Monoclinic In2Sb2SeTe5 from first principles

In2Sb2SeTe5 was built from Bi2Sb2SeTe5 (Pm; itself made from Sb2Te3 by substitution) by replacing Bi by As, then replacing As by In.

How was it computed?
The geometry is from PBE+D3(BJ) (VASP, 450 eV cutoff) under symmetry constraints.

Computing times, on virtual CPUs of a shared server
Method | k-points | One run
PBE+D3(BJ) (VASP) | 5×8×3 | 3.9 min on 2 CPUs
r2SCAN+D3(BJ) (VASP) | 5×8×3 | 3.3 min on 4 CPUs
One run is the wall time to compute the 10-atom cell from scratch, at fixed geometry with those k-points, plus any analysis of its bands, orbitals and charges, which differs between methods.

The density of states is a broadened average over interpolated bands, and can be 20% or more from the value at the Fermi level itself. The orbitals' densities at the program's own Fermi level add up to more than the PBE+D3(BJ) density of states. Two such values in three are over 10% too low, and some by half.

Where are the atoms?
The crystal is monoclinic (Pm). Its primitive cell in fractional coordinates:
a, b, c = 7.306, 4.229, 10.002 Å; α, β, γ = 90°, 104.27°, 90°
Se 0.7203 0.5 0.6537
Sb 0.4003 0 0.192
Sb 0.8981 0.5 0.2023
Te 0.7872 0 0.3769
Te 0.2106 0 0.6377
Te 0.9931 0 0.992
Te 0.2959 0.5 0.3713
Te 0.4979 0.5 0.9883
In 0.6056 0 0.7877
In 0.0911 0.5 0.7979

What does the calculation predict?
Property | PBE+D3(BJ)
Formation energy (eV/atom) | −0.221
Volume per atom (Å³) | 29.95
Density of states at E_F (states/eV per atom) | 0.13

It has no band gap in PBE+D3(BJ).